Computed properties of TaMo2 (P63/mmc)

This crystal was derived from TaCr2 (P63/mmc) by replacing Cr by Mo.

How was it computed?
Structure relaxed by r2SCAN in our DFT code. Relaxed separately: the hybrid HSE06 (our DFT code), PBEsol (our DFT code) and the machine-learned potential MACE-MPA-0.

Computing times, on virtual CPUs of a shared AMD EPYC server
Method | k-points | One run
r2SCAN (our DFT code) | 8×8×4 | 68 s on 1 CPU
r2SCAN (VASP) | 8×8×4 | not given
PBEsol (our DFT code) | 8×8×4 | 49 s on 1 CPU
r2SCAN (our DFT code, second run) | 8×8×4 | 47 s on 1 CPU
HSE06 (our DFT code) | 8×8×4 | 40 s on 12 CPUs
MACE-MPA-0 | n/a | under 1 s on 1 CPU
One run is the wall time to compute the 12-atom cell from scratch, at fixed geometry with those k-points, plus any analysis of its bands, orbitals and charges, which differs between methods.

HSE06 tends to make a metal's bands too wide and its moments too large, so a GGA is often nearer to measurement. The density of states is a broadened average over interpolated bands, and can be 20% or more from the value at the Fermi level itself.

Where are the atoms?
The crystal is hexagonal (P63/mmc). Its primitive cell in POSCAR format:
TaMo2
1.0
5.2597 0 0
-2.6299 4.555 0
0 0 8.5024
Mo Ta
8 4
Direct
0 0 0
0 0 0.5
0.8293 0.6586 0.25
0.1707 0.3414 0.75
0.1707 0.8293 0.75
0.8293 0.1707 0.25
0.3414 0.1707 0.25
0.6586 0.8293 0.75
0.3333 0.6667 0.0542
0.6667 0.3333 0.9458
0.6667 0.3333 0.5542
0.3333 0.6667 0.4458

What is known of its stability?
At 0 K, PBEsol finds no imaginary vibration at the zone centre. In r2SCAN it is unstable against its elements.

What does the calculation predict?
Property | r2SCAN | HSE06 | PBEsol | MACE-MPA-0
Formation energy (eV/atom) | 0.070 | 0.053 | 0.078 | 0.041
Volume per atom (Å³) | 16.98 | 16.83 | 16.66 | 16.69
Bulk modulus (GPa) | n/a | n/a | 247 | 225
Density of states within 0.4 eV of E_F (states/eV per atom) | 0.90 | 0.65 | 0.98 | n/a
Shear modulus (GPa) | n/a | n/a | 58 | 52
Debye temperature from elasticity (K) | n/a | n/a | 284 | 270
Highest phonon at Γ (cm⁻¹) | n/a | n/a | 350 | 223

It has no band gap in r2SCAN, and the states at the Fermi level are mainly Mo d and Ta d. It has none in HSE06 either.